Relaxed structures: La6IrO12

One point defect at a time was put into La6IrO12: O vacancy (next to 1 Ir); La vacancy. The perfect cell has 38 atoms. Its lattice was held, and the atoms relaxed.

La6IrO12 (R-3), spin-polarized, relaxed in r2SCAN+D3(BJ):
{"group": "R-3", "cell": {"a": 10.278, "c": 9.897}, "sites": [["Ir", "3a", 0, 0, 0], ["La", "18f", 0.048, 0.7921, 0.649], ["O", "18f", 0.0378, 0.8099, 0.405], ["O", "18f", 0.0427, 0.8651, 0.8939]]}

A neutral O vacancy (next to 1 Ir) in La6IrO12 (R-3), 38-atom cell, spin-polarized, relaxed in r2SCAN:
37
Lattice="5.1537 -2.9755 6.6188 -5.1537 -2.9755 6.6188 0 -5.951 -6.6188" pbc="T T T"
O 1.379 -7.619 -2.601
O -2.159 -6.271 -2.577
O 0.799 -3.859 -2.559
O -0.807 -8.061 -0.776
O 2.109 -5.635 -0.664
O -1.362 -4.275 -0.699
La 1.584 -7.87 -0.218
La -2.402 -6.397 -0.174
La 0.798 -3.624 -0.162
Ir -5.128 -8.915 -0.011
O 4.04 -7.758 1.035
O -0.48 -1.674 1.002
O -3.443 -8.496 1.104
O 1.284 -7.341 2.33
O -1.668 -6.112 2.465
O 0.324 -4.288 2.464
La -3.753 -4.771 3.086
La 0.813 -9.682 3.198
Ir 0.109 -6.066 3.154
La 2.735 -3.418 3.17
La -0.803 -2.089 3.37
La -2.769 -8.463 3.511
La 3.607 -7.085 3.487
O -0.462 -7.651 4.239
O 1.715 -5.635 4.247
O 3.495 -3.374 5.521
O 0.532 -10.213 5.59
O -3.955 -4.144 5.563
La -0.827 -8.268 6.724
La 2.397 -5.524 6.761
La -1.628 -4.044 6.943
O 1.34 -7.65 7.308
O -2.167 -6.269 7.297
O 0.757 -3.951 7.332
O -0.832 -7.997 9.155
O 2.204 -5.637 9.223
O -1.392 -4.259 9.246

A neutral O vacancy (next to 1 Ir) in La6IrO12 (R-3), 38-atom cell, spin-polarized, relaxed in PBEsol:
37
Lattice="5.1114 -2.951 6.5629 -5.1114 -2.951 6.5629 0 -5.9021 -6.5629" pbc="T T T"
O 1.375 -7.553 -2.562
O -2.15 -6.229 -2.536
O 0.786 -3.828 -2.538
O -0.799 -7.991 -0.762
O 2.086 -5.571 -0.666
O -1.351 -4.247 -0.689
La 1.569 -7.791 -0.195
La -2.371 -6.334 -0.158
La 0.795 -3.593 -0.172
Ir -5.083 -8.841 -0.014
O 3.981 -7.648 1.019
O -0.47 -1.62 0.998
O -3.438 -8.445 1.091
O 1.282 -7.311 2.315
O -1.683 -6.078 2.418
O 0.296 -4.225 2.465
Ir 0.102 -6.013 3.126
La -3.705 -4.734 3.062
La 2.698 -3.402 3.14
La 0.807 -9.597 3.152
La 3.571 -7.028 3.443
La -0.797 -2.077 3.366
La -2.733 -8.384 3.485
O -0.463 -7.61 4.215
O 1.739 -5.578 4.21
O 0.531 -10.168 5.54
O -3.894 -4.152 5.511
O 3.49 -3.332 5.477
La -0.827 -8.194 6.677
La 2.372 -5.484 6.689
La -1.613 -4.025 6.872
O 1.332 -7.576 7.237
O -2.154 -6.233 7.255
O 0.745 -3.921 7.262
O -0.813 -7.925 9.079
O 2.194 -5.578 9.123
O -1.39 -4.224 9.153

A neutral O vacancy (next to 1 Ir) in La6IrO12 (R-3), 38-atom cell, spin-polarized, relaxed in r2SCAN+D3(BJ):
37
Lattice="5.1392 -2.9671 6.5983 -5.1392 -2.9671 6.5983 0 -5.9342 -6.5983" pbc="T T T"
O 1.377 -7.595 -2.592
O -2.153 -6.255 -2.566
O 0.794 -3.849 -2.55
O -0.8 -8.036 -0.772
O 2.097 -5.617 -0.658
O -1.358 -4.267 -0.696
La 1.583 -7.847 -0.213
La -2.392 -6.378 -0.166
La 0.796 -3.615 -0.158
Ir -5.112 -8.89 -0.011
O 4.022 -7.738 1.035
O -0.474 -1.67 1.001
O -3.434 -8.47 1.104
O 1.279 -7.321 2.323
O -1.669 -6.098 2.45
O 0.316 -4.271 2.453
Ir 0.105 -6.046 3.143
La -3.74 -4.756 3.08
La 0.809 -9.656 3.189
La 2.726 -3.409 3.158
La -0.8 -2.084 3.363
La -2.761 -8.437 3.499
La 3.597 -7.066 3.475
O -0.461 -7.626 4.23
O 1.707 -5.613 4.235
O -3.935 -4.133 5.543
O 3.489 -3.368 5.499
O 0.527 -10.182 5.572
La -0.824 -8.245 6.702
La 2.39 -5.508 6.737
La -1.622 -4.036 6.914
O 1.337 -7.623 7.285
O -2.155 -6.256 7.272
O 0.752 -3.943 7.308
O -0.828 -7.974 9.127
O 2.198 -5.618 9.193
O -1.389 -4.25 9.214

A neutral O vacancy (next to 1 Ir) in La6IrO12 (R-3), 38-atom cell, spin-polarized, relaxed in HSE06:
37
Lattice="5.1396 -2.9673 6.6019 -5.1396 -2.9673 6.6019 0 -5.9347 -6.6019" pbc="T T T"
O 1.377 -7.593 -2.595
O -2.153 -6.25 -2.586
O 0.783 -3.858 -2.562
O -0.807 -8.042 -0.787
O 2.108 -5.623 -0.668
O -1.368 -4.258 -0.71
La 1.58 -7.856 -0.231
La -2.404 -6.381 -0.204
La 0.799 -3.623 -0.154
Ir -5.115 -8.89 -0.011
O 4.045 -7.74 1.029
O -0.486 -1.662 1.002
O -3.43 -8.468 1.093
O 1.242 -7.304 2.298
O 0.403 -4.261 2.427
O -1.625 -6.045 2.513
La -3.765 -4.762 3.081
La 2.724 -3.396 3.142
La 0.803 -9.654 3.187
Ir 0.125 -6.044 3.178
La -0.794 -2.088 3.353
La -2.757 -8.442 3.514
La 3.592 -7.061 3.484
O -0.455 -7.671 4.225
O 1.652 -5.629 4.278
O 3.485 -3.363 5.512
O 0.54 -10.197 5.571
O -3.959 -4.135 5.557
La -0.823 -8.244 6.698
La 2.397 -5.513 6.779
La -1.63 -4.022 6.933
O 1.342 -7.643 7.305
O -2.148 -6.243 7.253
O 0.756 -3.94 7.317
O -0.848 -7.98 9.132
O 2.203 -5.634 9.209
O -1.394 -4.252 9.218

A neutral La vacancy in La6IrO12 (R-3), 38-atom cell, spin-polarized, relaxed in r2SCAN:
37
Lattice="5.1537 -2.9755 6.6188 -5.1537 -2.9755 6.6188 0 -5.951 -6.6188" pbc="T T T"
O 1.382 -7.686 -2.62
O -2.203 -6.35 -2.501
O -0.772 -8.031 -0.707
O 2.151 -5.668 -0.708
La 0.882 -3.658 -0.278
La 1.555 -7.845 -0.242
La -2.388 -6.377 -0.211
O -1.211 -4.418 -0.048
O 4.06 -7.816 0.945
O -3.509 -8.545 1.018
O -0.394 -1.534 1.014
O 0.858 -7.066 2.157
O -1.63 -6.227 2.282
O 0.459 -4.407 2.298
La 0.922 -9.515 3.093
La -3.664 -4.764 3.075
La 2.815 -3.476 3.142
Ir -0.091 -5.917 3.295
La -2.798 -8.535 3.472
La -0.864 -2.179 3.497
O -3.981 -6.752 4.097
O -0.546 -7.484 4.339
O -1.218 -4.71 4.312
O 1.297 -5.587 4.441
O 0.442 -10.384 5.514
O -4.029 -4.081 5.517
O 3.531 -3.435 5.543
La 2.443 -5.601 6.743
La -1.5 -4.133 6.826
La -0.881 -8.303 6.913
O 1.284 -7.624 7.197
O -2.157 -6.313 7.35
O 0.831 -3.935 7.293
O 2.202 -5.549 9.118
O -0.733 -7.901 9.201
O -1.296 -4.282 9.233
Ir 0.008 -5.952 13.209

A neutral La vacancy in La6IrO12 (R-3), 38-atom cell, spin-polarized, relaxed in PBEsol:
37
Lattice="5.1114 -2.951 6.5629 -5.1114 -2.951 6.5629 0 -5.9021 -6.5629" pbc="T T T"
O 1.381 -7.617 -2.588
O -2.174 -6.318 -2.485
O -0.755 -7.966 -0.699
O 2.128 -5.61 -0.696
La 0.868 -3.62 -0.262
La 1.547 -7.778 -0.231
La -2.364 -6.323 -0.206
O -1.219 -4.375 -0.124
O 4.01 -7.73 0.939
O -3.484 -8.489 1.016
O -0.419 -1.539 1.012
O 0.86 -7.026 2.14
O -1.646 -6.185 2.255
O 0.457 -4.346 2.266
La -3.619 -4.73 3.049
La 0.914 -9.439 3.073
La 2.774 -3.46 3.11
Ir -0.09 -5.869 3.271
La -2.758 -8.456 3.455
La -0.849 -2.177 3.465
O -3.96 -6.7 4.07
O -0.552 -7.439 4.313
O -1.214 -4.66 4.287
O 1.317 -5.519 4.403
O 0.46 -10.27 5.471
O -3.996 -4.071 5.469
O 3.506 -3.392 5.488
La 2.423 -5.552 6.679
La -0.866 -8.237 6.847
La -1.49 -4.098 6.772
O 1.286 -7.558 7.149
O 0.813 -3.901 7.238
O -2.13 -6.269 7.288
O 2.177 -5.502 9.041
O -0.72 -7.838 9.12
O -1.292 -4.256 9.153
Ir 0.007 -5.9 13.097

A neutral La vacancy in La6IrO12 (R-3), 38-atom cell, spin-polarized, relaxed in r2SCAN+D3(BJ):
37
Lattice="5.1392 -2.9671 6.5983 -5.1392 -2.9671 6.5983 0 -5.9342 -6.5983" pbc="T T T"
O 1.381 -7.662 -2.614
O -2.189 -6.317 -2.496
O -0.77 -8.008 -0.706
O 2.141 -5.647 -0.708
La 0.877 -3.643 -0.278
La 1.551 -7.821 -0.24
La -2.383 -6.361 -0.208
O -1.207 -4.411 -0.035
O -3.497 -8.518 1.017
O 4.044 -7.801 0.955
O -0.389 -1.538 1.01
O 0.863 -7.043 2.146
O -1.63 -6.22 2.274
O 0.452 -4.387 2.286
La 0.92 -9.479 3.085
La -3.652 -4.75 3.063
La 2.801 -3.476 3.132
Ir -0.089 -5.9 3.284
La -2.786 -8.507 3.459
La -0.859 -2.167 3.481
O -3.985 -6.737 4.078
O -0.538 -7.468 4.33
O -1.218 -4.699 4.301
O 1.303 -5.563 4.425
O 0.436 -10.345 5.5
O -4.013 -4.067 5.497
O 3.522 -3.426 5.525
La 2.437 -5.583 6.716
La -1.496 -4.125 6.804
La -0.879 -8.289 6.891
O 1.277 -7.597 7.173
O -2.148 -6.302 7.326
O 0.827 -3.925 7.267
O 2.192 -5.528 9.092
O -0.734 -7.894 9.179
O -1.29 -4.276 9.206
Ir 0.008 -5.935 13.17
